Crystal record: Pb5Si8C (R3m)

Pb5Si8C was modelled from Sn5Si8C (R3m; itself made from Si by substitution) by replacing Sn by Pb.

r2SCAN: meta-GGA DFT (VASP), gave the structure
PBEsol: plane-wave DFT (VASP), relaxed for itself
SevenNet-0: machine-learned potential, relaxed for itself

Computing times, on virtual CPUs of a shared Intel Xeon server
Method | k-points | One run
r2SCAN (VASP) | 8×8×8 | 2.8 min on 16 CPUs
PBEsol (VASP) | 8×8×8 | 2.9 min on 6 CPUs
r2SCAN+rVV10 (VASP) | 8×8×8 | 40 min on 8 CPUs
SevenNet-0 | n/a | under 1 s on 1 CPU
One run is the wall time to compute the 14-atom cell from scratch, at fixed geometry with those k-points, plus any analysis of its bands, orbitals and charges, which differs between methods.

An atom moved by 1.1 Å as the cell relaxed, so its bonds may not be those that it was built with. The cell's proportions changed by 64% as it relaxed. A machine-learned potential finds that this structure, once disturbed, distorts and gains at least 154 meV per atom. The formation energy's elemental references include diamond-cubic C. The density of states is a broadened average over interpolated bands, and can be 20% or more from the value at the Fermi level itself.

The crystal is trigonal, R3m (No. 160, hexagonal axes), with a = 3.407 Å, c = 96.056 Å. Its sites are C 3a (0, 0, 0.7956); Si 3a (0, 0, 0.0403), 3a (0, 0, 0.4672), 3a (0, 0, 0.4923), 3a (0, 0, 0.8967), 3a (0, 0, 0.2181), 3a (0, 0, 0.5994), 3a (0, 0, 0.9210), 3a (0, 0, 0.6237); Pb 3a (0, 0, 0.3526), 3a (0, 0, 0.7703), 3a (0, 0, 0.0693), 3a (0, 0, 0.1877), 3a (0, 0, 0.3158).

Property | r2SCAN | PBEsol | SevenNet-0
Formation energy (eV/atom) | 0.506 | 0.442 | 0.424
Volume per atom (Å³) | 22.99 | 21.92 | 22.99
Density of states within 0.4 eV of E_F (states/eV per atom) | 0.37 | 0.43 | n/a

It has no band gap in r2SCAN, and the states at the Fermi level are mainly Si p and Pb p.

At 0 K, SevenNet-0 finds a vibration that is very soft or unstable. In r2SCAN it is unstable against its elements.